Computed properties of Zr3Ti3CuSe2 (P-62m)

This crystal was built from Zr3Ti3CoSe2 (P-62m) by replacing Co by Cu.

Method
Structure relaxed by r2SCAN in our DFT code. Relaxed separately: PBEsol (our DFT code).

Computing times, on virtual CPUs of a shared AMD EPYC server
Method | k-points | One run
r2SCAN (our DFT code) | 6×6×10 | 80 s on 1 CPU
PBEsol (our DFT code) | 6×6×10 | 49 s on 1 CPU
r2SCAN+rVV10 (our DFT code) | 6×6×10 | 48 s on 1 CPU
HSE06 (our DFT code) | 6×6×10 | 73 s on 8 CPUs
HISS (our DFT code) | 6×6×10 | 70 s on 8 CPUs
PBEsol+DMFT (w2dynamics) | 10×6×6 | not given
One run is the wall time to compute the 9-atom cell from scratch, at fixed geometry with those k-points, plus any analysis of its bands, orbitals and charges, which differs between methods. DMFT's k-points and times are for primitive cells, which can have fewer atoms, and one run covers its bands and all the iterations of its loop.

The resistivity is only the part that phonons cause in a perfect, ordered crystal, by the Boltzmann equation with harmonic phonons and no thermal expansion. In tests, half of 74 compounds measured 1.1 to 2 times r2SCAN's value, or 1.2 to 2.1 times PBEsol's, in part from their defects. A quarter measured more, carbides often several times as much, and a few about a third less than was computed. The mean over directions is the inverse of the mean conductivity, and is near a polycrystal's value.

Structure
The crystal is hexagonal (P-62m). Its primitive cell in extended XYZ format, in Å:
9
Lattice="7.0387 0 0 -3.5194 6.0957 0 0 0 3.6767" pbc="T T T"
Ti -0.85 1.473 1.838
Ti 1.7 0 1.838
Ti 2.669 4.623 1.838
Cu 0 0 0
Se 3.519 2.032 1.838
Se 0 4.064 1.838
Zr -2.068 3.581 0
Zr 4.135 0 0
Zr 1.452 2.514 0

Properties
Formation energy (eV/atom): r2SCAN gives −0.764, PBEsol gives −0.750
Volume per atom (Å³): r2SCAN gives 17.53, PBEsol gives 17.01
Resistivity from phonons at 300 K (mean over directions), in μΩ cm: r2SCAN gives 48.1, PBEsol gives 47.2
Bulk modulus (GPa): PBEsol gives 142

It has no band gap in r2SCAN, and the states at the Fermi level are mainly Ti d and Zr d. It has none in HSE06 or HISS either. VdW-DF2 in the program VASP disagrees on the formation energy, giving −0.514 eV/atom. Dynamical mean-field theory (PBEsol+DMFT in w2dynamics; U = 3.7 eV and J = 0.57 eV on Ti d; a static U of 3 eV on Se p) describes the paramagnet at 600 K. Such results depend on U and J, and some true Mott insulators stay metals. The paramagnet is a Fermi liquid. It has a mass enhancement of 1.1 and no large unscreened d moment.

Stability
At 0 K, r2SCAN finds no imaginary vibration in a supercell of 144 atoms.